Relaxed structures: Nb3Rh

Biaxial strain was applied to Nb3Rh in the (111) plane. Positive strain is tensile. The atoms and the rest of the lattice relaxed, so that the only stress is the imposed one.

Nb3Rh (Pm-3n), relaxed in MS1 (VASP):
{"group": "Pm-3n", "cell": {"a": 5.131}, "sites": [["Nb", "6c", 0, 0.5, 0.25], ["Rh", "2a", 0, 0, 0]]}

Nb3Rh (Pm-3n), -2% biaxial strain in the (111) plane, relaxed in r2SCAN (our DFT code):
{"group": "R-3c", "cell": {"a": 7.134, "c": 9.115}, "sites": [["Nb", "18e", 0, 0.2507, 0.25], ["Rh", "6b", 0, 0, 0]]}

Nb3Rh (Pm-3n), -2% biaxial strain in the (111) plane, relaxed in PBEsol (our DFT code):
{"group": "R-3c", "cell": {"a": 7.079, "c": 9.05}, "sites": [["Nb", "18e", 0, 0.2504, 0.25], ["Rh", "6b", 0, 0, 0]]}

Nb3Rh (Pm-3n), -2% biaxial strain in the (111) plane, relaxed in MS1 (VASP):
{"group": "R-3c", "cell": {"a": 7.111, "c": 9.085}, "sites": [["Nb", "18e", 0, 0.2507, 0.25], ["Rh", "6b", 0, 0, 0]]}

Nb3Rh (Pm-3n), -2% biaxial strain in the (111) plane, relaxed in HSE06 (our DFT code):
{"group": "R-3c", "cell": {"a": 7.102, "c": 9.065}, "sites": [["Nb", "18e", 0, 0.2509, 0.25], ["Rh", "6b", 0, 0, 0]]}

Nb3Rh (Pm-3n), -1% biaxial strain in the (111) plane, relaxed in r2SCAN (our DFT code):
{"group": "R-3c", "cell": {"a": 7.207, "c": 9.014}, "sites": [["Nb", "18e", 0, 0.2504, 0.25], ["Rh", "6b", 0, 0, 0]]}

Nb3Rh (Pm-3n), -1% biaxial strain in the (111) plane, relaxed in PBEsol (our DFT code):
{"group": "R-3c", "cell": {"a": 7.151, "c": 8.947}, "sites": [["Nb", "18e", 0, 0.2503, 0.25], ["Rh", "6b", 0, 0, 0]]}

Nb3Rh (Pm-3n), -1% biaxial strain in the (111) plane, relaxed in MS1 (VASP):
{"group": "R-3c", "cell": {"a": 7.183, "c": 8.984}, "sites": [["Nb", "18e", 0, 0.2504, 0.25], ["Rh", "6b", 0, 0, 0]]}

Nb3Rh (Pm-3n), -1% biaxial strain in the (111) plane, relaxed in HSE06 (our DFT code):
{"group": "R-3c", "cell": {"a": 7.174, "c": 8.969}, "sites": [["Nb", "18e", 0, 0.2506, 0.25], ["Rh", "6b", 0, 0, 0]]}

Nb3Rh (Pm-3n), +1% biaxial strain in the (111) plane, relaxed in r2SCAN (our DFT code):
{"group": "R-3c", "cell": {"a": 7.353, "c": 8.821}, "sites": [["Nb", "18e", 0, 0.2495, 0.75], ["Rh", "6b", 0, 0, 0]]}

Nb3Rh (Pm-3n), +1% biaxial strain in the (111) plane, relaxed in PBEsol (our DFT code):
{"group": "R-3c", "cell": {"a": 7.296, "c": 8.75}, "sites": [["Nb", "18e", 0, 0.2496, 0.75], ["Rh", "6b", 0, 0, 0]]}

Nb3Rh (Pm-3n), +1% biaxial strain in the (111) plane, relaxed in MS1 (VASP):
{"group": "R-3c", "cell": {"a": 7.328, "c": 8.792}, "sites": [["Nb", "18e", 0, 0.2495, 0.75], ["Rh", "6b", 0, 0, 0]]}

Nb3Rh (Pm-3n), +1% biaxial strain in the (111) plane, relaxed in HSE06 (our DFT code):
{"group": "R-3c", "cell": {"a": 7.319, "c": 8.784}, "sites": [["Nb", "18e", 0, 0.2494, 0.75], ["Rh", "6b", 0, 0, 0]]}

Nb3Rh (Pm-3n), +2% biaxial strain in the (111) plane, relaxed in r2SCAN (our DFT code):
{"group": "R-3c", "cell": {"a": 7.426, "c": 8.726}, "sites": [["Nb", "18e", 0, 0.249, 0.75], ["Rh", "6b", 0, 0, 0]]}

Nb3Rh (Pm-3n), +2% biaxial strain in the (111) plane, relaxed in PBEsol (our DFT code):
{"group": "R-3c", "cell": {"a": 7.368, "c": 8.652}, "sites": [["Nb", "18e", 0, 0.2491, 0.75], ["Rh", "6b", 0, 0, 0]]}

Nb3Rh (Pm-3n), +2% biaxial strain in the (111) plane, relaxed in WC (GPAW):
{"group": "R-3c", "cell": {"a": 7.375, "c": 8.66}, "sites": [["Nb", "18e", 0, 0.2493, 0.75], ["Rh", "6b", 0, 0, 0]]}

Nb3Rh (Pm-3n), +2% biaxial strain in the (111) plane, relaxed in MS1 (VASP):
{"group": "R-3c", "cell": {"a": 7.401, "c": 8.697}, "sites": [["Nb", "18e", 0, 0.249, 0.75], ["Rh", "6b", 0, 0, 0]]}

Nb3Rh (Pm-3n), +2% biaxial strain in the (111) plane, relaxed in HSE06 (our DFT code):
{"group": "R-3c", "cell": {"a": 7.391, "c": 8.696}, "sites": [["Nb", "18e", 0, 0.2488, 0.75], ["Rh", "6b", 0, 0, 0]]}

Nb3Rh (Pm-3n), +2% biaxial strain in the (111) plane, other dimensions held, relaxed in r2SCAN (our DFT code):
{"group": "R-3c", "cell": {"a": 7.426, "c": 8.916}, "sites": [["Nb", "18e", 0, 0.2495, 0.75], ["Rh", "6b", 0, 0, 0]]}

Nb3Rh (Pm-3n), +2% biaxial strain in the (111) plane, other dimensions held, relaxed in PBEsol (our DFT code):
{"group": "R-3c", "cell": {"a": 7.368, "c": 8.847}, "sites": [["Nb", "18e", 0, 0.2496, 0.75], ["Rh", "6b", 0, 0, 0]]}

Nb3Rh (Pm-3n), +2% biaxial strain in the (111) plane, other dimensions held, relaxed in MS1 (VASP):
{"group": "R-3c", "cell": {"a": 7.401, "c": 8.886}, "sites": [["Nb", "18e", 0, 0.2495, 0.75], ["Rh", "6b", 0, 0, 0]]}

Nb3Rh (Pm-3n), +2% biaxial strain in the (111) plane, other dimensions held, relaxed in HSE06 (our DFT code):
{"group": "R-3c", "cell": {"a": 7.391, "c": 8.875}, "sites": [["Nb", "18e", 0, 0.2494, 0.75], ["Rh", "6b", 0, 0, 0]]}
